Relaxed structures: V3W

Films of V3W with (110) faces were cut to different thicknesses. Each has the bulk's composition, and bare surfaces. The in-plane lattice was held at the bulk's, and all atoms relaxed.

V3W (Fm-3m), relaxed in LDA+SOC (our DFT code):
{"group": "Fm-3m", "cell": {"a": 5.957}, "sites": [["V", "4a", 0, 0, 0], ["V", "8c", 0.25, 0.25, 0.25], ["W", "4b", 0, 0, 0.5]]}

The (110) surface of V3W (Fm-3m), 4.3 Å film, relaxed in r2SCAN (our DFT code):
8
Lattice="4.2836 0 0 0 6.0579 0 0 0 15.1269" pbc="T T F"
W 2.142 0 6.587
V 0 1.505 6.607
V 2.142 3.029 6.616
V 0 4.553 6.607
V 0 0 8.511
V 2.142 1.524 8.52
W 0 3.029 8.539
V 2.142 4.534 8.52

The (110) surface of V3W (Fm-3m), 4.3 Å film, relaxed in PBEsol (Quantum ESPRESSO):
8
Lattice="4.252 0 0 0 6.0133 0 0 0 15.1269" pbc="T T F"
W 2.126 0 6.572
V 0 1.497 6.612
V 2.126 3.007 6.633
V 0 4.516 6.612
V 0 0 8.494
V 2.126 1.509 8.515
V 2.126 4.504 8.515
W 0 3.007 8.555

The (110) surface of V3W (Fm-3m), 4.3 Å film, relaxed in LDA+SOC (our DFT code):
8
Lattice="4.2123 0 0 0 5.9571 0 0 0 15.1269" pbc="T T F"
W 2.106 0 6.566
V 0 1.484 6.62
V 2.106 2.979 6.65
V 0 4.473 6.62
V 0 0 8.477
V 2.106 1.495 8.507
V 2.106 4.462 8.507
W 0 2.979 8.561

The (110) surface of V3W (Fm-3m), 6.4 Å film, relaxed in r2SCAN (our DFT code):
12
Lattice="4.2836 0 0 0 6.0579 0 0 0 17.2537" pbc="T T F"
W 2.142 0 6.539
V 2.142 3.029 6.526
V 0 1.501 6.557
V 0 4.557 6.557
V 0 0 8.627
V 2.142 1.504 8.627
W 0 3.029 8.627
V 2.142 4.554 8.627
W 2.142 0 10.715
V 0 1.501 10.697
V 2.142 3.029 10.728
V 0 4.557 10.697

The (110) surface of V3W (Fm-3m), 6.4 Å film, relaxed in PBEsol (Quantum ESPRESSO):
12
Lattice="4.252 0 0 0 6.0133 0 0 0 17.2537" pbc="T T F"
W 2.126 0 6.547
V 2.126 3.007 6.543
V 0 1.491 6.566
V 0 4.522 6.566
V 0 0 8.627
V 2.126 1.495 8.627
W 0 3.007 8.627
V 2.126 4.518 8.627
W 2.126 0 10.706
V 0 1.491 10.687
V 2.126 3.007 10.711
V 0 4.522 10.687

The (110) surface of V3W (Fm-3m), 6.4 Å film, relaxed in LDA+SOC (our DFT code):
12
Lattice="4.2123 0 0 0 5.9571 0 0 0 17.2537" pbc="T T F"
W 2.106 0 6.562
V 0 1.479 6.582
V 2.106 2.979 6.562
V 0 4.478 6.582
V 0 0 8.627
V 2.106 1.482 8.627
W 0 2.979 8.627
V 2.106 4.475 8.627
W 2.106 0 10.691
V 0 1.479 10.672
V 2.106 2.979 10.691
V 0 4.478 10.672

The (110) surface of V3W (Fm-3m), 8.5 Å film, relaxed in r2SCAN (our DFT code):
16
Lattice="4.2836 0 0 0 6.0579 0 0 0 19.3806" pbc="T T F"
W 2.142 0 6.576
V 0 1.496 6.604
V 2.142 3.029 6.57
V 0 4.562 6.604
V 0 0 8.606
V 2.142 1.508 8.613
W 0 3.029 8.623
V 2.142 4.55 8.613
W 2.142 0 10.757
V 0 1.521 10.768
V 2.142 3.029 10.775
V 0 4.537 10.768
V 0 0 12.811
V 2.142 1.533 12.777
W 0 3.029 12.805
V 2.142 4.525 12.777

The (110) surface of V3W (Fm-3m), 8.5 Å film, relaxed in PBEsol (Quantum ESPRESSO):
16
Lattice="4.252 0 0 0 6.0133 0 0 0 19.3806" pbc="T T F"
W 2.126 0 6.582
V 0 1.488 6.611
V 2.126 3.007 6.587
V 0 4.525 6.611
V 0 0 8.609
V 2.126 1.499 8.617
W 0 3.007 8.633
V 2.126 4.515 8.617
W 2.126 0 10.748
V 0 1.508 10.763
V 2.126 3.007 10.772
V 0 4.505 10.763
V 0 0 12.793
V 2.126 1.518 12.77
W 0 3.007 12.799
V 2.126 4.495 12.77

The (110) surface of V3W (Fm-3m), 8.5 Å film, relaxed in LDA+SOC (our DFT code):
16
Lattice="4.2123 0 0 0 5.9571 0 0 0 19.3806" pbc="T T F"
W 2.106 0 6.602
V 0 1.475 6.634
V 2.106 2.979 6.62
V 0 4.482 6.634
V 0 0 8.612
V 2.106 1.485 8.626
W 0 2.979 8.644
V 2.106 4.472 8.626
W 2.106 0 10.737
V 0 1.493 10.754
V 2.106 2.979 10.769
V 0 4.464 10.754
V 2.106 1.503 12.747
V 2.106 4.454 12.747
V 0 0 12.761
W 0 2.979 12.778

The (110) surface of V3W (Fm-3m), 10.6 Å film, relaxed in r2SCAN (our DFT code):
20
Lattice="4.2836 0 0 0 6.0579 0 0 0 21.5074" pbc="T T F"
W 2.142 0 6.567
V 0 1.496 6.588
V 2.142 3.029 6.555
V 0 4.562 6.588
V 0 0 8.613
V 2.142 1.509 8.623
W 0 3.029 8.633
V 2.142 4.549 8.623
W 2.142 0 10.754
V 0 1.516 10.754
V 2.142 3.029 10.754
V 0 4.542 10.754
V 0 0 12.894
V 2.142 1.509 12.884
W 0 3.029 12.874
V 2.142 4.549 12.884
W 2.142 0 14.941
V 0 1.496 14.919
V 0 4.562 14.919
V 2.142 3.029 14.952

The (110) surface of V3W (Fm-3m), 10.6 Å film, relaxed in PBEsol (Quantum ESPRESSO):
20
Lattice="4.252 0 0 0 6.0133 0 0 0 21.5074" pbc="T T F"
W 2.126 0 6.579
V 0 1.488 6.603
V 2.126 3.007 6.577
V 0 4.525 6.603
V 0 0 8.623
V 2.126 1.498 8.634
W 0 3.007 8.645
V 2.126 4.515 8.634
W 2.126 0 10.754
V 0 1.504 10.754
V 2.126 3.007 10.754
V 0 4.51 10.754
V 0 0 12.884
V 2.126 1.498 12.873
W 0 3.007 12.863
V 2.126 4.515 12.873
W 2.126 0 14.928
V 0 1.488 14.905
V 2.126 3.007 14.93
V 0 4.525 14.905

The (110) surface of V3W (Fm-3m), 10.6 Å film, relaxed in LDA+SOC (our DFT code):
20
Lattice="4.2123 0 0 0 5.9571 0 0 0 21.5074" pbc="T T F"
W 2.106 0 6.607
V 0 1.477 6.634
V 2.106 2.979 6.612
V 0 4.48 6.634
V 0 0 8.636
V 2.106 1.484 8.651
W 0 2.979 8.662
V 2.106 4.473 8.651
W 2.106 0 10.754
V 0 1.489 10.754
V 2.106 2.979 10.754
V 0 4.468 10.754
W 0 2.979 12.846
V 0 0 12.871
V 2.106 1.484 12.857
V 2.106 4.473 12.857
W 2.106 0 14.9
V 0 1.477 14.873
V 2.106 2.979 14.895
V 0 4.48 14.873
